Relaxed structures: Ti2AlN

Biaxial strain was applied to Ti2AlN in the (0001) plane. Positive strain is tensile. Indices refer to the conventional cell of the ordered crystal (P63/mmc). The atoms and the rest of the lattice relaxed, so that the only stress is the imposed one.

Ti2AlN (P63/mmc), -2.4% biaxial strain in the (0001) plane, relaxed in PBEsol (our DFT code):
{"group": "P6_3/mmc", "cell": {"a": 2.894, "c": 13.732}, "sites": [["Al", "2d", "1/3", "2/3", 0.75], ["N", "2a", 0, 0, 0], ["Ti", "4f", "1/3", "2/3", 0.0855]]}

Ti2AlN (P63/mmc), -2.4% biaxial strain in the (0001) plane, relaxed in WC (Quantum ESPRESSO):
{"group": "P6_3/mmc", "cell": {"a": 2.899, "c": 13.729}, "sites": [["Al", "2d", "1/3", "2/3", 0.75], ["N", "2a", 0, 0, 0], ["Ti", "4f", "1/3", "2/3", 0.0858]]}

Ti2AlN (P63/mmc), -2.4% biaxial strain in the (0001) plane, relaxed in r2SCAN (our DFT code):
{"group": "P6_3/mmc", "cell": {"a": 2.906, "c": 13.808}, "sites": [["Al", "2d", "1/3", "2/3", 0.75], ["N", "2a", 0, 0, 0], ["Ti", "4f", "1/3", "2/3", 0.0862]]}

Ti2AlN (P63/mmc), -1.2% biaxial strain in the (0001) plane, relaxed in PBEsol (our DFT code):
{"group": "P6_3/mmc", "cell": {"a": 2.929, "c": 13.634}, "sites": [["Al", "2d", "1/3", "2/3", 0.75], ["N", "2a", 0, 0, 0], ["Ti", "4f", "1/3", "2/3", 0.0853]]}

Ti2AlN (P63/mmc), -1.2% biaxial strain in the (0001) plane, relaxed in WC (Quantum ESPRESSO):
{"group": "P6_3/mmc", "cell": {"a": 2.934, "c": 13.631}, "sites": [["Al", "2d", "1/3", "2/3", 0.75], ["N", "2a", 0, 0, 0], ["Ti", "4f", "1/3", "2/3", 0.0855]]}

Ti2AlN (P63/mmc), -1.2% biaxial strain in the (0001) plane, relaxed in r2SCAN (our DFT code):
{"group": "P6_3/mmc", "cell": {"a": 2.942, "c": 13.713}, "sites": [["Al", "2d", "1/3", "2/3", 0.75], ["N", "2a", 0, 0, 0], ["Ti", "4f", "1/3", "2/3", 0.0859]]}

Ti2AlN (P63/mmc), +1.2% biaxial strain in the (0001) plane, relaxed in PBEsol (our DFT code):
{"group": "P6_3/mmc", "cell": {"a": 3.0, "c": 13.428}, "sites": [["Al", "2d", "1/3", "2/3", 0.75], ["N", "2a", 0, 0, 0], ["Ti", "4f", "1/3", "2/3", 0.0846]]}

Ti2AlN (P63/mmc), +1.2% biaxial strain in the (0001) plane, relaxed in WC (Quantum ESPRESSO):
{"group": "P6_3/mmc", "cell": {"a": 3.006, "c": 13.423}, "sites": [["Al", "2d", "1/3", "2/3", 0.75], ["N", "2a", 0, 0, 0], ["Ti", "4f", "1/3", "2/3", 0.0849]]}

Ti2AlN (P63/mmc), +1.2% biaxial strain in the (0001) plane, relaxed in r2SCAN (our DFT code):
{"group": "P6_3/mmc", "cell": {"a": 3.013, "c": 13.517}, "sites": [["Al", "2d", "1/3", "2/3", 0.75], ["N", "2a", 0, 0, 0], ["Ti", "4f", "1/3", "2/3", 0.0853]]}

Ti2AlN (P63/mmc), +2.4% biaxial strain in the (0001) plane, relaxed in PBEsol (our DFT code):
{"group": "P6_3/mmc", "cell": {"a": 3.036, "c": 13.336}, "sites": [["Al", "2d", "1/3", "2/3", 0.75], ["N", "2a", 0, 0, 0], ["Ti", "4f", "1/3", "2/3", 0.0843]]}

Ti2AlN (P63/mmc), +2.4% biaxial strain in the (0001) plane, relaxed in WC (Quantum ESPRESSO):
{"group": "P6_3/mmc", "cell": {"a": 3.041, "c": 13.329}, "sites": [["Al", "2d", "1/3", "2/3", 0.75], ["N", "2a", 0, 0, 0], ["Ti", "4f", "1/3", "2/3", 0.0845]]}

Ti2AlN (P63/mmc), +2.4% biaxial strain in the (0001) plane, relaxed in r2SCAN (our DFT code):
{"group": "P6_3/mmc", "cell": {"a": 3.049, "c": 13.429}, "sites": [["Al", "2d", "1/3", "2/3", 0.75], ["N", "2a", 0, 0, 0], ["Ti", "4f", "1/3", "2/3", 0.0849]]}

Ti2AlN (P63/mmc), +2.4% biaxial strain in the (0001) plane, other dimensions held, relaxed in PBEsol (our DFT code):
{"group": "P6_3/mmc", "cell": {"a": 3.036, "c": 13.531}, "sites": [["Al", "2d", "1/3", "2/3", 0.75], ["N", "2a", 0, 0, 0], ["Ti", "4f", "1/3", "2/3", 0.0837]]}

Ti2AlN (P63/mmc), +2.4% biaxial strain in the (0001) plane, other dimensions held, relaxed in WC (Quantum ESPRESSO):
{"group": "P6_3/mmc", "cell": {"a": 3.041, "c": 13.526}, "sites": [["Al", "2d", "1/3", "2/3", 0.75], ["N", "2a", 0, 0, 0], ["Ti", "4f", "1/3", "2/3", 0.084]]}

Ti2AlN (P63/mmc), +2.4% biaxial strain in the (0001) plane, other dimensions held, relaxed in r2SCAN (our DFT code):
{"group": "P6_3/mmc", "cell": {"a": 3.049, "c": 13.614}, "sites": [["Al", "2d", "1/3", "2/3", 0.75], ["N", "2a", 0, 0, 0], ["Ti", "4f", "1/3", "2/3", 0.0844]]}
